Relaxed structures: Sn4Bi2P

One point defect at a time was put into Sn4Bi2P: Sn vacancy (3-fold site); Sn interstitial. The perfect cell has 28 atoms. Its lattice was held, and the atoms relaxed.

Sn4Bi2P (R-3m), relaxed in r2SCAN+SOC:
{"group": "R-3m", "cell": {"a": 4.298, "c": 38.065}, "sites": [["Bi", "6c", 0, 0, 0.4284], ["P", "3a", 0, 0, 0], ["Sn", "6c", 0, 0, 0.1401], ["Sn", "6c", 0, 0, 0.2966]]}

A neutral Sn vacancy (3-fold site) in Sn4Bi2P (R-3m), 28-atom cell, relaxed in r2SCAN:
{"group": "R3m", "cell": {"a": 8.606, "c": 37.707}, "sites": [["Bi", "3a", 0, 0, 0.4282], ["Bi", "3a", 0, 0, 0.5725], ["Bi", "9b", 0.0015, 0.5007, 0.4279], ["Bi", "9b", 0.0042, 0.5021, 0.5714], ["P", "3a", 0, 0, 0.0005], ["P", "9b", 0.0229, 0.5114, 0.9988], ["Sn", "3a", 0, 0, 0.1376], ["Sn", "3a", 0, 0, 0.296], ["Sn", "3a", 0, 0, 0.8591], ["Sn", "9b", 0.0019, 0.5009, 0.8607], ["Sn", "9b", 0.0076, 0.5038, 0.2985], ["Sn", "9b", 0.1669, 0.3338, 0.4729], ["Sn", "9b", 0.1681, 0.3362, 0.0373]]}

A neutral Sn vacancy (3-fold site) in Sn4Bi2P (R-3m), 28-atom cell, relaxed in PBEsol:
{"group": "R3m", "cell": {"a": 8.533, "c": 37.073}, "sites": [["Bi", "3a", 0, 0, 0.4266], ["Bi", "3a", 0, 0, 0.5717], ["Bi", "9b", 0.0076, 0.5038, 0.5731], ["Bi", "9b", 0.014, 0.507, 0.426], ["P", "3a", 0, 0, 0.9996], ["P", "9b", 0.0191, 0.5096, 0.0001], ["Sn", "3a", 0, 0, 0.1353], ["Sn", "3a", 0, 0, 0.2967], ["Sn", "3a", 0, 0, 0.8576], ["Sn", "9b", 0.004, 0.502, 0.7043], ["Sn", "9b", 0.0056, 0.5028, 0.1411], ["Sn", "9b", 0.0119, 0.5059, 0.8597], ["Sn", "9b", 0.0148, 0.5074, 0.2989]]}

A neutral Sn vacancy (3-fold site) in Sn4Bi2P (R-3m), 28-atom cell, relaxed in r2SCAN+SOC:
{"group": "R3m", "cell": {"a": 8.597, "c": 38.065}, "sites": [["Bi", "3a", 0, 0, 0.072], ["Bi", "3a", 0, 0, 0.9286], ["Bi", "9b", 0.0021, 0.501, 0.9279], ["Bi", "9b", 0.004, 0.502, 0.0712], ["P", "3a", 0, 0, 0.5005], ["P", "9b", 0.0213, 0.5106, 0.499], ["Sn", "3a", 0, 0, 0.3583], ["Sn", "3a", 0, 0, 0.6383], ["Sn", "3a", 0, 0, 0.796], ["Sn", "9b", 0.0031, 0.5016, 0.3595], ["Sn", "9b", 0.0094, 0.5047, 0.7991], ["Sn", "9b", 0.1667, 0.3335, 0.9738], ["Sn", "9b", 0.1685, 0.3371, 0.5371]]}

A neutral Sn interstitial in Sn4Bi2P (R-3m), 28-atom cell, relaxed in r2SCAN:
{"group": "R3m", "cell": {"a": 8.606, "c": 37.707}, "sites": [["Bi", "3a", 0, 0, 0.4315], ["Bi", "3a", 0, 0, 0.5625], ["Bi", "9b", 0.019, 0.5095, 0.4261], ["Bi", "9b", 0.1725, 0.345, 0.9026], ["P", "3a", 0, 0, 0.9717], ["P", "9b", 0.0039, 0.5019, 0.9964], ["Sn", "3a", 0, 0, 0.0386], ["Sn", "3a", 0, 0, 0.1332], ["Sn", "3a", 0, 0, 0.2917], ["Sn", "3a", 0, 0, 0.6987], ["Sn", "3a", 0, 0, 0.8619], ["Sn", "9b", 0.0096, 0.5048, 0.8541], ["Sn", "9b", 0.0132, 0.5066, 0.2878], ["Sn", "9b", 0.1765, 0.353, 0.4751], ["Sn", "9b", 0.1958, 0.3916, 0.0369]]}

A neutral Sn interstitial in Sn4Bi2P (R-3m), 28-atom cell, relaxed in PBEsol:
{"group": "R3m", "cell": {"a": 8.533, "c": 37.073}, "sites": [["Bi", "3a", 0, 0, 0.4375], ["Bi", "3a", 0, 0, 0.5597], ["Bi", "9b", 0.0188, 0.5094, 0.423], ["Bi", "9b", 0.1782, 0.3564, 0.9043], ["P", "3a", 0, 0, 0.9627], ["P", "9b", 0.0013, 0.5007, 0.9973], ["Sn", "3a", 0, 0, 0.0305], ["Sn", "3a", 0, 0, 0.1302], ["Sn", "3a", 0, 0, 0.2961], ["Sn", "3a", 0, 0, 0.6979], ["Sn", "3a", 0, 0, 0.8672], ["Sn", "9b", 0.0181, 0.509, 0.8515], ["Sn", "9b", 0.0287, 0.5143, 0.2882], ["Sn", "9b", 0.184, 0.368, 0.4769], ["Sn", "9b", 0.1951, 0.3902, 0.0406]]}

A neutral Sn interstitial in Sn4Bi2P (R-3m), 28-atom cell, relaxed in r2SCAN+SOC:
{"group": "R3m", "cell": {"a": 8.597, "c": 38.065}, "sites": [["Bi", "3a", 0, 0, 0.4501], ["Bi", "3a", 0, 0, 0.5785], ["Bi", "9b", 0.0185, 0.5093, 0.4436], ["Bi", "9b", 0.1733, 0.3466, 0.92], ["P", "3a", 0, 0, 0.9853], ["P", "9b", 0.0044, 0.5022, 0.0143], ["Sn", "3a", 0, 0, 0.0512], ["Sn", "3a", 0, 0, 0.1507], ["Sn", "3a", 0, 0, 0.3101], ["Sn", "3a", 0, 0, 0.7164], ["Sn", "3a", 0, 0, 0.8789], ["Sn", "9b", 0.0135, 0.5068, 0.8701], ["Sn", "9b", 0.0188, 0.5094, 0.3054], ["Sn", "9b", 0.177, 0.3541, 0.4935], ["Sn", "9b", 0.1943, 0.3887, 0.0551]]}
